Relaxed structures: VCo3

Biaxial strain was applied to VCo3 in the (111) plane. Positive strain is tensile. The atoms and the rest of the lattice relaxed, so that the only stress is the imposed one.

VCo3 (Pm-3m), relaxed in PBEsol (GPAW):
{"group": "Pm-3m", "cell": {"a": 3.475}, "sites": [["Co", "3c", 0, 0.5, 0.5], ["V", "1a", 0, 0, 0]]}

VCo3 (Pm-3m), relaxed in SOGGA (VASP):
{"group": "Pm-3m", "cell": {"a": 3.456}, "sites": [["Co", "3c", 0, 0.5, 0.5], ["V", "1a", 0, 0, 0]]}

VCo3 (Pm-3m), relaxed in LDA (Quantum ESPRESSO):
{"group": "Pm-3m", "cell": {"a": 3.431}, "sites": [["Co", "3c", 0, 0.5, 0.5], ["V", "1a", 0, 0, 0]]}

VCo3 (Pm-3m), +1% biaxial strain in the (111) plane, relaxed in r2SCAN (VASP):
{"group": "R-3m", "cell": {"a": 4.966, "c": 5.995}, "sites": [["Co", "9e", 0, 0.5, 0], ["V", "3a", 0, 0, 0]]}

VCo3 (Pm-3m), +1% biaxial strain in the (111) plane, relaxed in PBEsol (GPAW):
{"group": "R-3m", "cell": {"a": 4.964, "c": 5.992}, "sites": [["Co", "9e", 0, 0.5, 0], ["V", "3a", 0, 0, 0]]}

VCo3 (Pm-3m), +1% biaxial strain in the (111) plane, relaxed in SOGGA (VASP):
{"group": "R-3m", "cell": {"a": 4.936, "c": 5.959}, "sites": [["Co", "9e", 0, 0.5, 0], ["V", "3a", 0, 0, 0]]}

VCo3 (Pm-3m), +1% biaxial strain in the (111) plane, relaxed in LDA (Quantum ESPRESSO):
{"group": "R-3m", "cell": {"a": 4.901, "c": 5.914}, "sites": [["Co", "9e", 0, 0.5, 0], ["V", "3a", 0, 0, 0]]}

VCo3 (Pm-3m), +2% biaxial strain in the (111) plane, relaxed in r2SCAN (VASP):
{"group": "R-3m", "cell": {"a": 5.016, "c": 5.968}, "sites": [["Co", "9e", 0, 0.5, 0], ["V", "3a", 0, 0, 0]]}

VCo3 (Pm-3m), +2% biaxial strain in the (111) plane, relaxed in PBEsol (GPAW):
{"group": "R-3m", "cell": {"a": 5.013, "c": 5.965}, "sites": [["Co", "9e", 0, 0.5, 0], ["V", "3a", 0, 0, 0]]}

VCo3 (Pm-3m), +2% biaxial strain in the (111) plane, relaxed in SOGGA (VASP):
{"group": "R-3m", "cell": {"a": 4.985, "c": 5.932}, "sites": [["Co", "9e", 0, 0.5, 0], ["V", "3a", 0, 0, 0]]}

VCo3 (Pm-3m), +2% biaxial strain in the (111) plane, relaxed in LDA (Quantum ESPRESSO):
{"group": "R-3m", "cell": {"a": 4.95, "c": 5.885}, "sites": [["Co", "9e", 0, 0.5, 0], ["V", "3a", 0, 0, 0]]}

VCo3 (Pm-3m), +3% biaxial strain in the (111) plane, relaxed in r2SCAN (VASP):
{"group": "R-3m", "cell": {"a": 5.065, "c": 5.939}, "sites": [["Co", "9e", 0, 0.5, 0], ["V", "3a", 0, 0, 0]]}

VCo3 (Pm-3m), +3% biaxial strain in the (111) plane, relaxed in PBEsol (GPAW):
{"group": "R-3m", "cell": {"a": 5.062, "c": 5.937}, "sites": [["Co", "9e", 0, 0.5, 0], ["V", "3a", 0, 0, 0]]}

VCo3 (Pm-3m), +3% biaxial strain in the (111) plane, relaxed in SOGGA (VASP):
{"group": "R-3m", "cell": {"a": 5.034, "c": 5.905}, "sites": [["Co", "9e", 0, 0.5, 0], ["V", "3a", 0, 0, 0]]}

VCo3 (Pm-3m), +3% biaxial strain in the (111) plane, relaxed in LDA (Quantum ESPRESSO):
{"group": "R-3m", "cell": {"a": 4.998, "c": 5.856}, "sites": [["Co", "9e", 0, 0.5, 0], ["V", "3a", 0, 0, 0]]}

VCo3 (Pm-3m), +3% biaxial strain in the (111) plane, other dimensions held, relaxed in r2SCAN (VASP):
{"group": "R-3m", "cell": {"a": 5.065, "c": 6.022}, "sites": [["Co", "9e", 0, 0.5, 0], ["V", "3a", 0, 0, 0]]}

VCo3 (Pm-3m), +3% biaxial strain in the (111) plane, other dimensions held, relaxed in PBEsol (GPAW):
{"group": "R-3m", "cell": {"a": 5.062, "c": 6.019}, "sites": [["Co", "9e", 0, 0.5, 0], ["V", "3a", 0, 0, 0]]}

VCo3 (Pm-3m), +3% biaxial strain in the (111) plane, other dimensions held, relaxed in SOGGA (VASP):
{"group": "R-3m", "cell": {"a": 5.034, "c": 5.985}, "sites": [["Co", "9e", 0, 0.5, 0], ["V", "3a", 0, 0, 0]]}

VCo3 (Pm-3m), +3% biaxial strain in the (111) plane, other dimensions held, relaxed in LDA (Quantum ESPRESSO):
{"group": "R-3m", "cell": {"a": 4.998, "c": 5.944}, "sites": [["Co", "9e", 0, 0.5, 0], ["V", "3a", 0, 0, 0]]}
